Relaxed structures: Pt2SSe3

In Pt2SSe3, a fraction x of the S atoms was replaced by Te. Every composition used one cell of 12 atoms with 2 of these sites, and the atoms and the lattice relaxed.

Pt2SSe3 (P2/m), relaxed in LDA (SIESTA):
{"group": "P2/m", "cell": {"a": 6.41, "b": 3.695, "c": 9.748, "beta": 90.52}, "sites": [["Pt", "2m", 0.0026, 0, 0.2403], ["Pt", "2n", 0.4913, 0.5, 0.238], ["S", "2m", 0.3272, 0, 0.1216], ["Se", "2m", 0.3336, 0, 0.6294], ["Se", "2n", 0.1649, 0.5, 0.3805], ["Se", "2n", 0.1702, 0.5, 0.8965]]}

Pt4TeSSe6 (Pm), relaxed in LDA (SIESTA):
{"group": "Pm", "cell": {"a": 6.512, "b": 3.763, "c": 9.878, "beta": 90.26}, "sites": [["Pt", "1a", 0.9903, 0, 0.249], ["Pt", "1a", 0.9991, 0, 0.7481], ["Pt", "1b", 0.5027, 0.5, 0.2461], ["Pt", "1b", 0.5077, 0.5, 0.7455], ["S", "1a", 0.6657, 0, 0.1337], ["Se", "1a", 0.3306, 0, 0.3746], ["Se", "1a", 0.6688, 0, 0.6087], ["Se", "1b", 0.1598, 0.5, 0.1184], ["Se", "1b", 0.1689, 0.5, 0.6183], ["Se", "1b", 0.8312, 0.5, 0.3834], ["Se", "1b", 0.8354, 0.5, 0.8796], ["Te", "1a", 0.3397, 0, 0.8947]]}

Pt2TeSe3 (P2/m), relaxed in PBE+D3(BJ) (VASP):
{"group": "P2/m", "cell": {"a": 6.659, "b": 3.848, "c": 9.792, "beta": 90.89}, "sites": [["Pt", "2m", 0.0076, 0, 0.7411], ["Pt", "2n", 0.4998, 0.5, 0.2583], ["Se", "2m", 0.3356, 0, 0.6074], ["Se", "2n", 0.1671, 0.5, 0.3841], ["Se", "2n", 0.1726, 0.5, 0.8674], ["Te", "2m", 0.3252, 0, 0.1139]]}

Pt2TeSe3 (P2/m), relaxed in LDA (SIESTA):
{"group": "P2/m", "cell": {"a": 6.622, "b": 3.827, "c": 9.985, "beta": 90.75}, "sites": [["Pt", "2m", 0.0078, 0, 0.7407], ["Pt", "2n", 0.4996, 0.5, 0.2586], ["Se", "2m", 0.3365, 0, 0.6082], ["Se", "2n", 0.1666, 0.5, 0.3837], ["Se", "2n", 0.1722, 0.5, 0.8667], ["Te", "2m", 0.3254, 0, 0.1147]]}
